Tetragonal Ba2VTaO6 from first principles

Ba2VTaO6 was built from Ba2VNbO6 (P4/mmm; itself made from SrVO3 by substitution) by replacing Nb by Ta.

How was it computed?
We optimised the atoms and lattice with plane-wave PBEsol in VASP, keeping the symmetry. For comparison we relaxed it with the machine-learned potential MACE-MPA-0.

Computing times, on virtual CPUs of a shared server
Method | k-points | One run
PBEsol (VASP) | 7×7×4 | not given
r2SCAN (Quantum ESPRESSO) | 7×7×4 | 9.6 min on 16 CPUs
MACE-MPA-0 | n/a | under 1 s on 1 CPU
One run is the wall time to compute the 10-atom cell from scratch, at fixed geometry with those k-points, plus any analysis of its bands, orbitals and charges, which differs between methods.

The density of states is a broadened average over interpolated bands, and can be 20% or more from the value at the Fermi level itself. PBEsol often misses the gap of magnetic compounds like this one. Bulk Ba2VTaO6 was computed with parallel spins. At its relaxed geometry under PBEsol, one antiparallel start ends within 15 meV per magnetic atom, so the true order is left open. The k-mesh alone can make changes of about 3% in the density of states, so its trend here is hardly resolved.

Where are the atoms?
Tetragonal, P4/mmm (No. 123), with a = 4.020 Å, c = 8.076 Å
O 2f (0, 1/2, 0), 2h (1/2, 1/2, 0.254), 2e (0, 1/2, 1/2)
V 1c (1/2, 1/2, 0)
Ta 1d (1/2, 1/2, 1/2)
Ba 2g (0, 0, 0.233)

What is known of its stability?
At 0 K, MACE-MPA-0 finds no imaginary vibration in a supercell of 40 atoms.

What does the calculation predict?
Formation energy (eV/atom): PBEsol gives −2.945
Spin moment per atom (μB): PBEsol gives 0.17
Volume per atom (Å³): PBEsol gives 13.05, MACE-MPA-0 gives 13.99
Bulk modulus (GPa): PBEsol gives 167, MACE-MPA-0 gives 143
Density of states at E_F (states/eV per atom): PBEsol gives 0.28
Shear modulus (GPa): PBEsol gives 107, MACE-MPA-0 gives 76

It has no band gap in PBEsol, and the states at the Fermi level are mainly V d.